Computed properties of Hg3Zn5S8 (P3m1)

The starting structure is that of ZnS (P6_3mc), with 3/8 of the Zn replaced by Hg in one ordered arrangement.

How was it computed?
We optimised the atoms and lattice with plane-wave PBE in VASP, keeping the symmetry. We then ran the hybrid HSE06@PBE (GPAW) on the result. For comparison we relaxed it with the machine-learned potential MACE-MPA-0.

Computing times, on virtual CPUs of a shared server
Method | k-points | One run
PBE (VASP) | 7×7×1 | not given
GLLB-SC (GPAW) | 7×7×1 | 2.6 min on 2 CPUs
HSE06@PBE (GPAW) | 4×4×1 | 2.7 min on 6 CPUs
MACE-MPA-0 | n/a | under 1 s on 1 CPU
One run is the wall time to compute the 16-atom cell from scratch, at fixed geometry with those k-points, plus any analysis of its bands, orbitals and charges, which differs between methods.

Spin-orbit coupling is left out of the properties listed below, though the crystal holds Hg. The formation energy's elemental references include the S8 molecule.

Where are the atoms?
The crystal is trigonal (P3m1). Its primitive cell in POSCAR format:
Hg3Zn5S8
1.0
-1.9888 3.4447 0
-1.9888 -3.4447 0
0 0 26.3393
S Zn Hg
8 5 3
Direct
0 0 0.4002
0.3333 0.6667 0.0281
0.6667 0.3333 0.7943
0.3333 0.6667 0.6554
0.6667 0.3333 0.145
0.6667 0.3333 0.5391
0.3333 0.6667 0.284
0 0 0.9108
0.6667 0.3333 0.8831
0 0 0
0.3333 0.6667 0.1174
0.6667 0.3333 0.628
0.3333 0.6667 0.3729
0.6667 0.3333 0.2419
0.3333 0.6667 0.7523
0 0 0.4971

What is known of its stability?
At 0 K, MACE-MPA-0 finds no imaginary vibration in a supercell of 64 atoms.

What does the calculation predict?
Property | Method and value
Band gap (eV) | PBE gives 0.49, HSE06@PBE gives 1.42
Formation energy (eV/atom) | PBE gives −0.513, MACE-MPA-0 gives −0.528
Volume per atom (Å³) | PBE gives 22.56, MACE-MPA-0 gives 22.61
Bulk modulus (GPa) | MACE-MPA-0 gives 60

In PBE the gap is direct; the valence edge is mainly S p; the conduction edge is mainly S s, Hg s and Zn s. The force field Stillinger-Weber disagrees on the bulk modulus, giving 87 GPa.